Relaxed structures: Ga2Al2P3As

One point defect at a time was put into Ga2Al2P3As: Al-on-Ga antisite (site 4 of 4); As vacancy (next to 4 Ga); As interstitial. The perfect cell has 32 atoms. Its lattice was held, and the atoms relaxed.

Ga2Al2P3As (Pm), relaxed in PBEsol (VASP):
{"group": "Pm", "cell": {"a": 6.745, "b": 3.895, "c": 12.915, "beta": 100.04}, "sites": [["Al", "1a", 0.5008, 0, 0.5008], ["Al", "1a", 0.7428, 0, 0.2472], ["Al", "1b", 0.001, 0.5, 0.5041], ["Al", "1b", 0.2557, 0.5, 0.2481], ["As", "1b", 0.4377, 0.5, 0.8127], ["As", "1b", 0.9381, 0.5, 0.3126], ["Ga", "1a", 0.0003, 0, 0.9995], ["Ga", "1a", 0.2428, 0, 0.748], ["Ga", "1b", 0.5006, 0.5, 0.0032], ["Ga", "1b", 0.756, 0.5, 0.7492], ["P", "1a", 0.1878, 0, 0.5628], ["P", "1a", 0.4371, 0, 0.3127], ["P", "1a", 0.6875, 0, 0.0616], ["P", "1a", 0.9373, 0, 0.8126], ["P", "1b", 0.1869, 0.5, 0.0617], ["P", "1b", 0.6875, 0.5, 0.5631]]}

A neutral Al-on-Ga antisite (site 4 of 4) in Ga2Al2P3As (Pm), 32-atom cell, relaxed in PBEsol (VASP):
32
Lattice="-6.7446 3.8952 0.0009 -6.7446 -3.8952 0.0009 4.4947 0 12.7168" pbc="T T T"
Ga -3.374 -1.949 0.042
Ga -3.374 1.949 0.042
P -5.622 -1.948 0.786
P -8.991 0 0.788
P -2.246 0 0.785
P -5.622 1.948 0.786
Al -9.036 0 3.146
Al -2.291 0 3.145
Al -5.578 -1.947 3.156
Al -5.578 1.947 3.156
As -7.866 -1.947 3.975
P -11.244 0 3.978
P -4.5 0 3.978
As -7.866 1.947 3.975
Al -1.128 -1.95 6.408
Al -11.235 0 6.368
Al -4.493 0 6.37
Al -1.128 1.95 6.408
P 0.002 0 7.147
P -3.374 -1.947 7.162
P -6.743 0 7.16
P -3.374 1.947 7.162
Ga -3.333 -1.948 9.53
Ga -6.786 0 9.518
Al -0.052 0 9.505
Ga -3.333 1.948 9.53
As -5.621 -1.951 10.337
P -8.994 0 10.336
P -2.257 0 10.339
As -5.621 1.951 10.337
Ga -8.991 0 12.713
Ga -2.248 0 12.716

A neutral As vacancy (next to 4 Ga) in Ga2Al2P3As (Pm), 32-atom cell, relaxed in PBEsol (VASP):
31
Lattice="-6.7446 3.8952 0.0009 -6.7446 -3.8952 0.0009 4.4947 0 12.7168" pbc="T T T"
Ga -3.371 -1.948 0.05
Ga -6.8 -0.011 0.02
Ga -0.055 0.011 0.019
P -9.067 -0.067 0.712
P -2.323 0.067 0.711
P -5.659 1.948 0.729
P -5.638 -1.948 0.785
Al -9.065 -0.023 3.104
Al -2.32 0.023 3.103
Al -5.582 1.948 3.12
Al -5.596 -1.948 3.155
As -7.883 1.948 3.946
As -7.881 -1.948 3.983
P -11.261 -0.002 3.98
P -4.517 0.002 3.979
Al -4.498 0.011 6.38
Al -1.105 1.948 6.427
Al -4.498 3.885 6.38
Al -7.815 1.948 6.456
P -3.358 -1.948 7.154
P -3.362 1.948 7.17
P -6.717 -0.03 7.254
P 0.027 0.03 7.253
Ga -3.089 -1.948 9.48
Ga -3.371 1.948 9.536
Ga -6.683 -0.183 9.677
Ga 0.061 0.183 9.676
P -8.978 -0.035 10.366
P -2.233 0.035 10.365
As -5.653 1.948 10.35
Ga 1.007 1.948 12.409

A neutral As interstitial in Ga2Al2P3As (Pm), 32-atom cell, relaxed in PBEsol (VASP):
33
Lattice="-6.7446 3.8952 0.0009 -6.7446 -3.8952 0.0009 4.4947 0 12.7168" pbc="T T T"
Ga -10.115 1.875 0.074
P -8.976 -0.185 0.203
P -2.233 -0.077 0.728
P -5.596 1.891 0.754
P -5.597 -2.034 0.883
As -9.552 -1.064 2.188
Al -2.27 0.301 3.071
Al -5.359 2.088 3.125
Al -5.518 -1.808 3.258
As -7.705 2.279 3.905
P -4.418 0.121 4.024
Al -9.037 0.337 3.995
As -7.751 -1.807 4.218
P -11.372 0.167 4.297
Al -1.106 -1.873 6.329
Al -4.471 0.055 6.409
Al -7.87 -1.888 6.619
Al 2.175 0.077 6.604
P -3.33 -1.889 7.168
P -0.074 0.007 7.23
P -6.732 0.097 7.155
P -3.396 2.004 7.252
Ga -3.301 -1.949 9.522
Ga -0.114 -0.112 9.5
Ga -6.791 0.018 9.496
Ga -3.331 1.937 9.601
As -5.662 -2.033 10.086
P -8.979 0.001 10.347
P -2.251 -0.025 10.365
As -5.63 1.925 10.378
Ga 1.041 1.701 12.44
Ga -2.145 -0.084 12.714
Ga -2.227 3.838 12.707
